Computed properties of AuSbMo2O8 (P2)

AuSbMo2O8 was derived from AuSbW2O8 (P2; itself made from FeWO4 by substitution) by replacing W by Mo.

How was it computed?
VASP relaxed the cell in PBEsol, with PBE PAW potentials (O, Mo_sv, Sb, Au), a 520 eV cutoff, Gaussian smearing of 0.02 eV. That geometry also served for the hybrid HSE06@PBE (GPAW). A copy was also relaxed with the machine-learned potential MACE-MPA-0.

Computing times, on virtual CPUs of a shared server
Method | k-points | One run
PBEsol (VASP) | 5×5×5 | not given
HSE06@PBE (GPAW) | 3×3×3 | 2.8 min on 6 CPUs
MACE-MPA-0 | n/a | under 1 s on 1 CPU
One run is the wall time to compute the 12-atom cell from scratch, at fixed geometry with those k-points, plus any analysis of its bands, orbitals and charges, which differs between methods.

A machine-learned potential finds that this structure, once disturbed, distorts and gains at least 74 meV per atom. The HSE06@PBE k-mesh misses a band edge, which was reached by a step of 0.38 eV along the PBEsol bands. In PBEsol, the conduction edge lies off the points of symmetry and was only roughly located, which at times puts the electron mass 10% or more off.

Where are the atoms?
data_AuSbMo2O8
_symmetry_space_group_name_H-M 'P2'
_symmetry_Int_Tables_number 3
_cell_length_a 5.05
_cell_length_b 5.723
_cell_length_c 5.39
_cell_angle_alpha 90
_cell_angle_beta 90.16
_cell_angle_gamma 90
loop_
_atom_site_label
_atom_site_fract_x
_atom_site_fract_y
_atom_site_fract_z
O1 0.6343 0.3509 0.2623
O2 0.1041 0.6103 0.2572
O3 0.3197 0.8711 0.6747
O4 0.1848 0.0908 0.3207
Sb1 0 0.3415 0
Mo1 0.5 0.1731 0.5
Mo2 0 0.8081 0.5
Au1 0.5 0.8311 0

What does the calculation predict?
Property | Method and value
Band gap (eV) | PBEsol gives 0.71, HSE06@PBE gives 1.82
Formation energy (eV/atom) | PBEsol gives −1.536
Volume per atom (Å³) | PBEsol gives 12.98, MACE-MPA-0 gives 13.95
Harmonic-mean electron mass (m_e) | PBEsol gives 1.433

In PBEsol the gap is indirect; the valence edge is mainly Au d and O p; the conduction edge is mainly Mo d.

What is known of its stability?
At 0 K, MACE-MPA-0 finds it unstable, with imaginary vibration at the zone centre (down to 154i cm⁻¹).